Crystal record: Al5P2AsBi2 (I-4m2)

This crystal was modelled from In5P2AsSb2 (I-4m2; itself made from InP by substitution) by replacing In by Al, then replacing Sb by Bi.

How was it computed?
We optimised the atoms and lattice with plane-wave HSE06 in our DFT code, keeping the symmetry. We then ran G0W0@r2SCAN (VASP) on the result. For comparison we relaxed it with r2SCAN (our DFT code).

Computing times, on virtual CPUs of a shared AMD EPYC server
Method | k-points | One run
HSE06 (our DFT code) | 7×7×7 | 78 s on 8 CPUs
r2SCAN (our DFT code) | 7×7×7 | 89 s on 1 CPU
revTPSS (VASP) | 7×7×7 | not given
mBEEF (VASP) | 7×7×7 | not given
HISS (our DFT code) | 4×4×4 | 64 s on 2 CPUs
G0W0@r2SCAN (VASP) | 3×3×3 | not given
evGW0@r2SCAN (VASP) | 3×3×3 | not given
One run is the wall time to compute the 10-atom cell from scratch, at fixed geometry with those k-points, plus any analysis of its bands, orbitals and charges, which differs between methods. Semilocal runs correct the energies, forces and stresses of HISS (our DFT code) for a coarse k-mesh, and a single run's time leaves them out.

The G0W0@r2SCAN gap is rough, as its basis and k-mesh aren't fully converged. Spin-orbit coupling is left out of the properties listed below, though the crystal holds Bi. The formation energy's elemental references include orthorhombic P.

What does the calculation predict?
Property | HSE06 | G0W0@r2SCAN | r2SCAN
Band gap (eV) | 0.91 | 1.08 | 0.67
Formation energy (eV/atom) | −0.347 | n/a | −0.341
Volume per atom (Å³) | 25.07 | n/a | 25.15
Harmonic-mean electron mass (m_e) | n/a | n/a | 0.251

In HSE06 the gap is nearly direct. The self-consistent evGW0@r2SCAN in the program VASP gives a band gap of 1.07 eV. AM05+SOC in the program VASP disagrees on the band gap, giving 0.00 eV. PBEsol in our DFT code disagrees on the band gap, giving 0.26 eV.

What is known of its stability?
At 0 K, PBEsol in our DFT code finds no imaginary vibration at the zone centre.

Where are the atoms?
data_Al5P2AsBi2
_symmetry_space_group_name_H-M 'I-4m2'
_symmetry_Int_Tables_number 119
_cell_length_a 4.138
_cell_length_b 4.138
_cell_length_c 29.285
_cell_angle_alpha 90
_cell_angle_beta 90
_cell_angle_gamma 90
loop_
_atom_site_label
_atom_site_fract_x
_atom_site_fract_y
_atom_site_fract_z
P1 0.5 0 0.1595
As1 0 0.5 0.25
Al1 0 0 0.1156
Al2 0 0 0.2968
Al3 0 0 0.5
Bi1 0 0.5 0.0577